Relaxed structures: Cd4ZnO5

In Cd4ZnO5, one Zn atom in 4 was replaced by Cu or Ga. All runs used one cell of 40 atoms, in which the atoms and the lattice relaxed.

Cd4ZnO5 (R3m), relaxed in r2SCAN:
{"group": "R3m", "cell": {"a": 3.489, "c": 43.645}, "sites": [["Cd", "3a", 0, 0, 0.0002], ["Cd", "3a", 0, 0, 0.1952], ["Cd", "3a", 0, 0, 0.4027], ["Cd", "3a", 0, 0, 0.5977], ["O", "3a", 0, 0, 0.0501], ["O", "3a", 0, 0, 0.2451], ["O", "3a", 0, 0, 0.4531], ["O", "3a", 0, 0, 0.6476], ["O", "3a", 0, 0, 0.843], ["Zn", "3a", 0, 0, 0.7986]]}

Cd4ZnO5 (R3m), relaxed in r2SCAN+rVV10:
{"group": "R3m", "cell": {"a": 3.471, "c": 43.583}, "sites": [["Cd", "3a", 0, 0, 0.4022], ["Cd", "3a", 0, 0, 0.5971], ["Cd", "3a", 0, 0, 0.8047], ["Cd", "3a", 0, 0, 0.9997], ["O", "3a", 0, 0, 0.1572], ["O", "3a", 0, 0, 0.3524], ["O", "3a", 0, 0, 0.5469], ["O", "3a", 0, 0, 0.7549], ["O", "3a", 0, 0, 0.9499], ["Zn", "3a", 0, 0, 0.2014]]}

Cd4ZnO5 (R3m), relaxed in HSE06:
{"group": "R3m", "cell": {"a": 3.503, "c": 43.514}, "sites": [["Cd", "3a", 0, 0, 0.1953], ["Cd", "3a", 0, 0, 0.4022], ["Cd", "3a", 0, 0, 0.5976], ["Cd", "3a", 0, 0, 0.9999], ["O", "3a", 0, 0, 0.0501], ["O", "3a", 0, 0, 0.2455], ["O", "3a", 0, 0, 0.4528], ["O", "3a", 0, 0, 0.6478], ["O", "3a", 0, 0, 0.8435], ["Zn", "3a", 0, 0, 0.7988]]}

Cd4ZnO5 (R3m), relaxed in HISS:
{"group": "R3m", "cell": {"a": 3.478, "c": 43.242}, "sites": [["Cd", "3a", 0, 0, 0.1953], ["Cd", "3a", 0, 0, 0.4022], ["Cd", "3a", 0, 0, 0.5976], ["Cd", "3a", 0, 0, 0.9999], ["O", "3a", 0, 0, 0.0501], ["O", "3a", 0, 0, 0.2455], ["O", "3a", 0, 0, 0.4528], ["O", "3a", 0, 0, 0.6478], ["O", "3a", 0, 0, 0.8435], ["Zn", "3a", 0, 0, 0.7988]]}

Cu substituting for Zn in Cd4ZnO5 (R3m), 1 in 4, spin-polarized, relaxed in r2SCAN:
{"group": "R3m", "cell": {"a": 6.991, "c": 43.439}, "sites": [["Cd", "3a", 0, 0, 0.0005], ["Cd", "3a", 0, 0, 0.1955], ["Cd", "3a", 0, 0, 0.4028], ["Cd", "3a", 0, 0, 0.5969], ["Cd", "9b", 0, 0.5, 0.1946], ["Cd", "9b", 0.0006, 0.5003, 0.403], ["Cd", "9b", 0.0007, 0.5003, 0.5977], ["Cd", "9b", 0.1671, 0.3343, 0.3334], ["Cu", "3a", 0, 0, 0.7985], ["O", "3a", 0, 0, 0.0506], ["O", "3a", 0, 0, 0.2456], ["O", "3a", 0, 0, 0.4534], ["O", "3a", 0, 0, 0.6471], ["O", "3a", 0, 0, 0.8414], ["O", "9b", 0.0005, 0.5003, 0.6478], ["O", "9b", 0.0007, 0.5003, 0.8432], ["O", "9b", 0.1669, 0.3338, 0.3836], ["O", "9b", 0.1674, 0.3349, 0.5781], ["O", "9b", 0.1687, 0.3375, 0.7869], ["Zn", "9b", 0.0014, 0.5007, 0.7986]]}

Cu substituting for Zn in Cd4ZnO5 (R3m), 1 in 4, spin-polarized, relaxed in PBEsol:
{"group": "R3m", "cell": {"a": 6.965, "c": 43.276}, "sites": [["Cd", "3a", 0, 0, 0.0007], ["Cd", "3a", 0, 0, 0.1956], ["Cd", "3a", 0, 0, 0.4027], ["Cd", "3a", 0, 0, 0.5969], ["Cd", "9b", 0.0008, 0.5004, 0.5978], ["Cd", "9b", 0.0012, 0.5006, 0.4031], ["Cd", "9b", 0.167, 0.334, 0.528], ["Cd", "9b", 0.1672, 0.3344, 0.3334], ["Cu", "3a", 0, 0, 0.7979], ["O", "3a", 0, 0, 0.0508], ["O", "3a", 0, 0, 0.2457], ["O", "3a", 0, 0, 0.4534], ["O", "3a", 0, 0, 0.647], ["O", "3a", 0, 0, 0.8412], ["O", "9b", 0.0006, 0.5003, 0.8433], ["O", "9b", 0.0008, 0.5004, 0.6479], ["O", "9b", 0.167, 0.3339, 0.3836], ["O", "9b", 0.1675, 0.3351, 0.578], ["O", "9b", 0.1681, 0.3363, 0.787], ["Zn", "9b", 0.0011, 0.5006, 0.7984]]}

Cu substituting for Zn in Cd4ZnO5 (R3m), 1 in 4, spin-polarized, relaxed in r2SCAN+rVV10:
{"group": "R3m", "cell": {"a": 6.954, "c": 43.373}, "sites": [["Cd", "3a", 0, 0, 0.4031], ["Cd", "3a", 0, 0, 0.5971], ["Cd", "3a", 0, 0, 0.8044], ["Cd", "3a", 0, 0, 0.9993], ["Cd", "9b", 0.0004, 0.5002, 0.8053], ["Cd", "9b", 0.0012, 0.5006, 0.9998], ["Cd", "9b", 0.167, 0.3341, 0.9301], ["Cd", "9b", 0.1671, 0.3342, 0.7355], ["Cu", "3a", 0, 0, 0.2017], ["O", "3a", 0, 0, 0.1589], ["O", "3a", 0, 0, 0.353], ["O", "3a", 0, 0, 0.5466], ["O", "3a", 0, 0, 0.7544], ["O", "3a", 0, 0, 0.9493], ["O", "9b", 0.0005, 0.5003, 0.9498], ["O", "9b", 0.0018, 0.5009, 0.7554], ["O", "9b", 0.0037, 0.5018, 0.5463], ["O", "9b", 0.167, 0.334, 0.6855], ["O", "9b", 0.167, 0.3341, 0.4902], ["Zn", "9b", 0.1672, 0.3344, 0.5348]]}

Cu substituting for Zn in Cd4ZnO5 (R3m), 1 in 4, spin-polarized, relaxed in HSE06 (doubtful: the k-mesh, or the interpolation on it, may be too coarse):
{"group": "R3m", "cell": {"a": 7.017, "c": 43.337}, "sites": [["Cd", "3a", 0, 0, 0], ["Cd", "3a", 0, 0, 0.4029], ["Cd", "3a", 0, 0, 0.5975], ["Cd", "3a", 0, 0, 0.8048], ["Cd", "9b", 0.0002, 0.5001, 0.5974], ["Cd", "9b", 0.0004, 0.5002, 0.0001], ["Cd", "9b", 0.1668, 0.3336, 0.7358], ["Cd", "9b", 0.167, 0.3339, 0.1386], ["Cu", "3a", 0, 0, 0.2006], ["O", "3a", 0, 0, 0.1576], ["O", "3a", 0, 0, 0.3525], ["O", "3a", 0, 0, 0.5469], ["O", "3a", 0, 0, 0.7543], ["O", "3a", 0, 0, 0.9498], ["O", "9b", 0.0003, 0.5001, 0.9498], ["O", "9b", 0.0009, 0.5004, 0.7548], ["O", "9b", 0.0057, 0.5028, 0.5469], ["O", "9b", 0.1667, 0.3334, 0.6855], ["O", "9b", 0.1669, 0.3338, 0.4896], ["Zn", "9b", 0.1679, 0.3358, 0.5347]]}

Cu substituting for Zn in Cd4ZnO5 (R3m), 1 in 4, spin-polarized, relaxed in HISS (doubtful: the k-mesh, or the interpolation on it, may be too coarse):
{"group": "R3m", "cell": {"a": 6.971, "c": 43.098}, "sites": [["Cd", "3a", 0, 0, 0.0001], ["Cd", "3a", 0, 0, 0.4029], ["Cd", "3a", 0, 0, 0.5975], ["Cd", "3a", 0, 0, 0.8048], ["Cd", "9b", 0.0004, 0.5002, 0.0001], ["Cd", "9b", 0.0004, 0.5002, 0.5974], ["Cd", "9b", 0.1668, 0.3335, 0.7358], ["Cd", "9b", 0.1669, 0.3337, 0.1385], ["Cu", "3a", 0, 0, 0.2005], ["O", "3a", 0, 0, 0.1575], ["O", "3a", 0, 0, 0.3525], ["O", "3a", 0, 0, 0.547], ["O", "3a", 0, 0, 0.7543], ["O", "3a", 0, 0, 0.9499], ["O", "9b", 0.0001, 0.5, 0.3522], ["O", "9b", 0.0003, 0.5001, 0.9498], ["O", "9b", 0.0008, 0.5004, 0.7548], ["O", "9b", 0.0057, 0.5028, 0.547], ["O", "9b", 0.1668, 0.3337, 0.4896], ["Zn", "9b", 0.1678, 0.3357, 0.5346]]}

Ga substituting for Zn in Cd4ZnO5 (R3m), 1 in 4, relaxed in r2SCAN:
{"group": "R3m", "cell": {"a": 6.969, "c": 43.835}, "sites": [["Cd", "3a", 0, 0, 0.4025], ["Cd", "3a", 0, 0, 0.5987], ["Cd", "3a", 0, 0, 0.8041], ["Cd", "3a", 0, 0, 0.9989], ["Cd", "9b", 0.001, 0.5005, 0.0001], ["Cd", "9b", 0.1668, 0.3335, 0.7351], ["Cd", "9b", 0.1676, 0.3352, 0.1376], ["Cd", "9b", 0.1679, 0.3357, 0.9311], ["Ga", "3a", 0, 0, 0.201], ["O", "3a", 0, 0, 0.1589], ["O", "3a", 0, 0, 0.353], ["O", "3a", 0, 0, 0.5476], ["O", "3a", 0, 0, 0.7548], ["O", "3a", 0, 0, 0.9486], ["O", "9b", 0.0011, 0.5006, 0.9501], ["O", "9b", 0.0016, 0.5008, 0.7552], ["O", "9b", 0.167, 0.3339, 0.4908], ["O", "9b", 0.1676, 0.3353, 0.6855], ["O", "9b", 0.1785, 0.3571, 0.8795], ["Zn", "9b", 0.01, 0.505, 0.2011]]}

Ga substituting for Zn in Cd4ZnO5 (R3m), 1 in 4, relaxed in PBEsol:
{"group": "R3m", "cell": {"a": 6.949, "c": 43.648}, "sites": [["Cd", "3a", 0, 0, 0.4025], ["Cd", "3a", 0, 0, 0.5987], ["Cd", "3a", 0, 0, 0.804], ["Cd", "3a", 0, 0, 0.9989], ["Cd", "9b", 0.0009, 0.5005, 0.0001], ["Cd", "9b", 0.1668, 0.3335, 0.7351], ["Cd", "9b", 0.1678, 0.3356, 0.1375], ["Cd", "9b", 0.1678, 0.3357, 0.9311], ["Ga", "3a", 0, 0, 0.2011], ["O", "3a", 0, 0, 0.1586], ["O", "3a", 0, 0, 0.3529], ["O", "3a", 0, 0, 0.5477], ["O", "3a", 0, 0, 0.7547], ["O", "3a", 0, 0, 0.9486], ["O", "9b", 0.001, 0.5005, 0.9502], ["O", "9b", 0.0016, 0.5008, 0.7551], ["O", "9b", 0.1671, 0.3342, 0.4907], ["O", "9b", 0.1676, 0.3352, 0.6855], ["O", "9b", 0.1774, 0.3548, 0.8796], ["Zn", "9b", 0.0095, 0.5048, 0.2013]]}

Ga substituting for Zn in Cd4ZnO5 (R3m), 1 in 4, relaxed in r2SCAN+rVV10:
{"group": "R3m", "cell": {"a": 6.929, "c": 43.788}, "sites": [["Cd", "3a", 0, 0, 0.4024], ["Cd", "3a", 0, 0, 0.5985], ["Cd", "3a", 0, 0, 0.804], ["Cd", "3a", 0, 0, 0.9987], ["Cd", "9b", 0.0011, 0.5005, 0], ["Cd", "9b", 0.1668, 0.3337, 0.7349], ["Cd", "9b", 0.1677, 0.3354, 0.1376], ["Cd", "9b", 0.1679, 0.3358, 0.9309], ["Ga", "3a", 0, 0, 0.2009], ["O", "3a", 0, 0, 0.1589], ["O", "3a", 0, 0, 0.3531], ["O", "3a", 0, 0, 0.5476], ["O", "3a", 0, 0, 0.7549], ["O", "3a", 0, 0, 0.9486], ["O", "9b", 0.0012, 0.5006, 0.9502], ["O", "9b", 0.0017, 0.5009, 0.7554], ["O", "9b", 0.1671, 0.3342, 0.491], ["O", "9b", 0.1677, 0.3354, 0.6856], ["O", "9b", 0.178, 0.3561, 0.8795], ["Zn", "9b", 0.009, 0.5045, 0.2013]]}

Ga substituting for Zn in Cd4ZnO5 (R3m), 1 in 4, relaxed in HSE06:
{"group": "R3m", "cell": {"a": 7.002, "c": 43.657}, "sites": [["Cd", "3a", 0, 0, 0.4026], ["Cd", "3a", 0, 0, 0.5992], ["Cd", "3a", 0, 0, 0.8041], ["Cd", "3a", 0, 0, 0.9993], ["Cd", "9b", 0.0008, 0.5004, 0.0005], ["Cd", "9b", 0.1667, 0.3334, 0.7352], ["Cd", "9b", 0.1674, 0.3348, 0.1375], ["Cd", "9b", 0.168, 0.3359, 0.9316], ["Ga", "3a", 0, 0, 0.201], ["O", "3a", 0, 0, 0.1586], ["O", "3a", 0, 0, 0.3527], ["O", "3a", 0, 0, 0.5478], ["O", "3a", 0, 0, 0.7545], ["O", "3a", 0, 0, 0.9485], ["O", "9b", 0.0009, 0.5004, 0.9501], ["O", "9b", 0.0014, 0.5007, 0.7549], ["O", "9b", 0.1668, 0.3336, 0.4902], ["O", "9b", 0.1675, 0.3351, 0.6853], ["O", "9b", 0.1794, 0.3588, 0.8798], ["Zn", "9b", 0.0112, 0.5056, 0.2009]]}
